Relaxed structures: MnFe3Si8

The amount of As in MnFe3Si8 was varied, by putting it in place of one Si atom (site 1 of 4) in cells of 24 and 12 atoms. In each cell the atoms and the lattice relaxed.

MnFe3Si8 (P4/mmm), spin-polarized, relaxed in PBEsol (our DFT code):
{"group": "P4/mmm", "cell": {"a": 2.688, "c": 20.439}, "sites": [["Fe", "1b", 0, 0, 0.5], ["Fe", "2g", 0, 0, 0.2507], ["Mn", "1a", 0, 0, 0], ["Si", "2h", 0.5, 0.5, 0.0676], ["Si", "2h", 0.5, 0.5, 0.1821], ["Si", "2h", 0.5, 0.5, 0.3182], ["Si", "2h", 0.5, 0.5, 0.4322]]}

MnFe3Si8 (P4/mmm), spin-polarized, relaxed in HSE06 (our DFT code) (doubtful):
{"group": "P4/mmm", "cell": {"a": 2.676, "c": 20.435}, "sites": [["Fe", "1b", 0, 0, 0.5], ["Fe", "2g", 0, 0, 0.2511], ["Mn", "1a", 0, 0, 0], ["Si", "2h", 0.5, 0.5, 0.0692], ["Si", "2h", 0.5, 0.5, 0.1838], ["Si", "2h", 0.5, 0.5, 0.3191], ["Si", "2h", 0.5, 0.5, 0.4334]]}

As substituting for Si (site 1 of 4) in MnFe3Si8 (P4/mmm), 6.25% As, spin-polarized, relaxed in PBEsol (our DFT code):
24
Lattice="-2.7014 2.7014 0 -2.7014 -2.7014 0 2.7014 0 20.4024" pbc="T T T"
Mn -2.701 0 0.015
Mn 0 0 0.015
As -1.351 -1.351 1.424
Si -1.351 1.351 1.361
Si -1.351 1.351 3.708
Si -1.351 -1.351 3.786
Fe -2.701 0 5.101
Fe 0 0 5.101
Si -1.351 -1.351 6.495
Si -1.351 1.351 6.485
Si -1.351 -1.351 8.822
Si -1.351 1.351 8.818
Fe -2.701 0 10.195
Fe 0 0 10.195
Si -1.351 -1.351 11.579
Si -1.351 1.351 11.578
Si -1.351 -1.351 13.909
Si -1.351 1.351 13.908
Fe -2.701 0 15.283
Fe 0 0 15.283
Si -1.351 -1.351 16.679
Si -1.351 1.351 16.669
Si -1.351 -1.351 19.024
Si -1.351 1.351 18.996

As substituting for Si (site 1 of 4) in MnFe3Si8 (P4/mmm), 12.5% As, spin-polarized, relaxed in PBEsol (our DFT code):
12
Lattice="2.7215 0 0 0 2.7215 0 0 0 20.4208" pbc="T T T"
Mn 0 0 -0.001
As 1.361 1.361 1.413
Si 1.361 1.361 3.812
Fe 0 0 5.118
Si 1.361 1.361 6.511
Si 1.361 1.361 8.841
Fe 0 0 10.206
Si 1.361 1.361 11.581
Si 1.361 1.361 13.911
Fe 0 0 15.277
Si 1.361 1.361 16.653
Si 1.361 1.361 18.991

As substituting for Si (site 1 of 4) in MnFe3Si8 (P4/mmm), 12.5% As, spin-polarized, relaxed in r2SCAN (VASP):
12
Lattice="2.738 0 0 0 2.738 0 0 0 20.3532" pbc="T T T"
Mn 0 0 0
As 1.369 1.369 1.411
Si 1.369 1.369 3.82
Fe 0 0 5.1
Si 1.369 1.369 6.468
Si 1.369 1.369 8.807
Fe 0 0 10.171
Si 1.369 1.369 11.534
Si 1.369 1.369 13.87
Fe 0 0 15.226
Si 1.369 1.369 16.597
Si 1.369 1.369 18.939

As substituting for Si (site 1 of 4) in MnFe3Si8 (P4/mmm), 12.5% As, spin-polarized, relaxed in HSE06 (our DFT code):
12
Lattice="2.7147 0 0 0 2.7147 0 0 0 20.3127" pbc="T T T"
Mn 0 0 0.01
As 1.357 1.357 1.41
Si 1.357 1.357 3.807
Fe 0 0 5.079
Si 1.357 1.357 6.426
Si 1.357 1.357 8.762
Fe 0 0 10.149
Si 1.357 1.357 11.506
Si 1.357 1.357 13.846
Fe 0 0 15.202
Si 1.357 1.357 16.591
Si 1.357 1.357 18.934
